AgGeP2 (I-42d)

AgGeP2 was built from CuGeP2 (I-42d) by replacing Cu by Ag.

How was it computed?
The DFT code relaxed the cell in r2SCAN, with the DFT code's soft PAW datasets, plane waves to 500 eV, Gaussian smearing of 0.1 eV. A copy was also relaxed with the hybrid HSE06, PBEsol and the machine-learned potential MACE-MPA-0.

Computing times, on virtual CPUs of a shared AMD EPYC server
Method | k-points | One run
r2SCAN | 9×9×9 | 1.7 min on 1 CPU
PBEsol | 9×9×9 | 54 s on 1 CPU
r2SCAN+SOC | 9×9×9 | 99 s on 2 CPUs
HSE06 | 7×7×7 | 58 s on 8 CPUs
MACE-MPA-0 | n/a | under 1 s on 1 CPU
One run is the wall time to compute the 8-atom cell from scratch, at fixed geometry with those k-points, plus any analysis of its bands, orbitals and charges, which differs between methods.

The formation energy's elemental references include orthorhombic P. HSE06 tends to make a metal's bands too wide and its moments too large, so a GGA is often nearer to measurement. The density of states is a broadened average over interpolated bands, and can be 20% or more from the value at the Fermi level itself.

Where are the atoms?
The crystal is tetragonal, I-42d (No. 122), with a = 5.673 Å, c = 10.495 Å. Its sites are P 8d (1/4, 0.233, 0.3750); Ag 4a (0, 0, 0); Ge 4b (0, 0, 1/2).

What is known of its stability?
At 0 K, PBEsol finds almost no stiffness against one strain. In r2SCAN it is unstable against its elements.

What does the calculation predict?
Formation energy (eV/atom): r2SCAN gives 0.095, HSE06 gives 0.144, PBEsol gives 0.095, MACE-MPA-0 gives 0.066
Volume per atom (Å³): r2SCAN gives 21.11, HSE06 gives 21.17, PBEsol gives 20.74, MACE-MPA-0 gives 21.44
Bulk modulus (GPa): MACE-MPA-0 gives 60
Density of states at E_F (states/eV per atom): r2SCAN gives 0.52, HSE06 gives 0.42, PBEsol gives 0.52
Highest phonon at Γ (cm⁻¹): PBEsol gives 354, MACE-MPA-0 gives 280

It has no band gap in r2SCAN, and the states at the Fermi level are mainly P p. It has none in HSE06 either.